Crystal record: Tb2Ni3Sn9 (Cmcm)

The starting structure is that of Tm2Rh3Al9 (Cmcm), with Tm replaced by Tb, Rh replaced by Ni, and Al replaced by Sn.

Method
VASP relaxed the atoms and the lattice in PBE, with PBE PAW potentials (Ni_pv, Sn_d, Tb_3), a 520 eV cutoff, Gaussian smearing of 0.1 eV and 4×4×3 k-points along the computed cell's own vectors. The spins are collinear and spin–orbit coupling is left out, so no moment has an orbital part. An atom's moment is the part within a sphere round it, so the atoms' moments needn't add up to the cell's.

Computing times, on virtual CPUs of a shared Intel Xeon server
Method | k-points | Work | Runs | Total CPU time
PBE (VASP) | 4×4×3 | 1 cell of 28 atoms, relaxed | 7 | 14 h
A total includes any relaxation, mostly from another method's geometry, and further runs for band edges, spin states, other properties or references, whose cells and meshes can differ.

A machine-learned potential finds that the relaxed structure, once disturbed, distorts and gains about 43 meV per atom or more. The 4f electrons of Tb are frozen in the core, as in Tb³⁺, so no computed moment includes theirs. By Hund's rules the free ion has 9 μB, from spin and orbit together, and a crystal's field can lower that. The PBE formation energy is against the pure elements, each relaxed by the same method, and has no fitted corrections. In a test on known compounds, such values lay typically 0.05 eV per atom from measured enthalpies, and over 0.18 in one case of ten. It doesn't show whether the crystal is stable against other compounds.

Structure
The crystal is orthorhombic (Cmcm). Its 28-atom cell in fractional coordinates:
a, b, c = 8.05, 8.05, 11.457 Å; α, β, γ = 90°, 90°, 58.37°
Ni 0.6548 0.6548 0
Ni 0.3452 0.3452 0
Ni 0.3452 0.3452 0.5
Ni 0.6548 0.6548 0.5
Ni 0 0 0
Ni 0 0 0.5
Sn 0.8375 0.1625 0.25
Sn 0.1625 0.8375 0.75
Sn 0.6596 0.9924 0.074
Sn 0.3404 0.0076 0.926
Sn 0.3404 0.0076 0.574
Sn 0.0076 0.3404 0.426
Sn 0.6596 0.9924 0.426
Sn 0.9924 0.6596 0.574
Sn 0.9924 0.6596 0.926
Sn 0.0076 0.3404 0.074
Sn 0.6717 0.3283 0.5694
Sn 0.3283 0.6717 0.4306
Sn 0.3283 0.6717 0.0694
Sn 0.6717 0.3283 0.9306
Sn 0.4 0.3242 0.25
Sn 0.6 0.6758 0.75
Sn 0.6758 0.6 0.25
Sn 0.3242 0.4 0.75
Tb 0.287 0.9965 0.25
Tb 0.713 0.0035 0.75
Tb 0.0035 0.713 0.25
Tb 0.9965 0.287 0.75

Spin moments in μB, without the 4f electrons of Tb, in the same order of atoms:
PBE: 0.00 0.00 0.00 0.00 0.00 0.00 0.00 0.00 0.00 0.00 0.00 0.00 0.00 0.00 0.00 0.00 0.00 0.00 0.00 0.00 0.00 0.00 0.00 0.00 0.00 0.00 0.00 0.00

Results
Net spin moment of the 28-atom cell, without the 4f electrons of Tb: PBE gives 0.00 μB
Formation energy: PBE gives −0.187 eV/atom
Volume: PBE gives 22.58 Å³ per atom

In PBE the state given has no atom with a moment of 0.1 μB or more, and no gap or one of under 0.1 eV. Its spins started with sizes of 1.5 μB on Ni. The crystal was first relaxed from a start with parallel spins, and two other patterns of signs were then tried at that geometry. Both ended with much the same moments as the first. An order that wasn't tried may lie lower. The relaxation kept the symmetry of the atoms and their starting spins. Any distortions of under 0.02 Å were then averaged out.